Relaxed structures: NiGe

In NiGe, every Ni atom was replaced by Pd or Pt. Each began in the structure of NiGe, and the atoms and the lattice relaxed within its symmetry.

NiGe (P213), relaxed in MS-PBEl (VASP):
{"group": "P2_13", "cell": {"a": 4.662}, "sites": [["Ge", "4a", 0.0915, 0.5915, 0.9085], ["Ni", "4a", 0.1053, 0.1053, 0.1053]]}

NiGe (P213), relaxed in vdW-DF-cx (SIESTA):
{"group": "P2_13", "cell": {"a": 4.691}, "sites": [["Ge", "4a", 0.0919, 0.5919, 0.9081], ["Ni", "4a", 0.1038, 0.1038, 0.1038]]}

PdGe (P213), relaxed in r2SCAN (our DFT code):
{"group": "P2_13", "cell": {"a": 5.009}, "sites": [["Ge", "4a", 0.0882, 0.5882, 0.9118], ["Pd", "4a", 0.0927, 0.0927, 0.0927]]}

PdGe (P213), relaxed in r2SCAN+SOC (our DFT code):
{"group": "P2_13", "cell": {"a": 5.009}, "sites": [["Ge", "4a", 0.0881, 0.5881, 0.9119], ["Pd", "4a", 0.0927, 0.0927, 0.0927]]}

PtGe (P213), unstable to distortion according to a learned potential, relaxed in r2SCAN+SOC (our DFT code):
{"group": "P2_13", "cell": {"a": 5.085}, "sites": [["Ge", "4a", 0.0591, 0.5591, 0.9409], ["Pt", "4a", 0.0494, 0.0494, 0.0494]]}

PtGe (P213), unstable to distortion according to a learned potential, relaxed in MS-PBEl (VASP):
{"group": "P2_13", "cell": {"a": 5.046}, "sites": [["Ge", "4a", 0.0642, 0.5642, 0.9358], ["Pt", "4a", 0.0569, 0.0569, 0.0569]]}

PtGe (P213), unstable to distortion according to a learned potential, relaxed in vdW-DF-cx (SIESTA):
{"group": "P2_13", "cell": {"a": 5.084}, "sites": [["Ge", "4a", 0.071, 0.571, 0.929], ["Pt", "4a", 0.065, 0.065, 0.065]]}

PdGe (P213), held on the lattice of NiGe, relaxed in r2SCAN (our DFT code):
{"group": "P2_13", "cell": {"a": 4.672}, "sites": [["Ge", "4a", 0.0951, 0.5951, 0.9049], ["Pd", "4a", 0.097, 0.097, 0.097]]}

PdGe (P213), held on the lattice of NiGe, relaxed in PBEsol (our DFT code):
{"group": "P2_13", "cell": {"a": 4.658}, "sites": [["Ge", "4a", 0.0949, 0.5949, 0.9051], ["Pd", "4a", 0.0968, 0.0968, 0.0968]]}

PdGe (P213), held on the lattice of NiGe, relaxed in LDA (GPAW):
{"group": "P2_13", "cell": {"a": 4.612}, "sites": [["Ge", "4a", 0.0947, 0.5947, 0.9053], ["Pd", "4a", 0.0963, 0.0963, 0.0963]]}

PdGe (P213), held on the lattice of NiGe, relaxed in r2SCAN+SOC (our DFT code):
{"group": "P2_13", "cell": {"a": 4.672}, "sites": [["Ge", "4a", 0.0951, 0.5951, 0.9049], ["Pd", "4a", 0.0971, 0.0971, 0.0971]]}

PdGe (P213), held on the lattice of NiGe, relaxed in MS-PBEl (VASP):
{"group": "P2_13", "cell": {"a": 4.662}, "sites": [["Ge", "4a", 0.0947, 0.5947, 0.9053], ["Pd", "4a", 0.0969, 0.0969, 0.0969]]}

PdGe (P213), held on the lattice of NiGe, relaxed in HSE06 (our DFT code):
{"group": "P2_13", "cell": {"a": 4.666}, "sites": [["Ge", "4a", 0.0955, 0.5955, 0.9045], ["Pd", "4a", 0.0983, 0.0983, 0.0983]]}
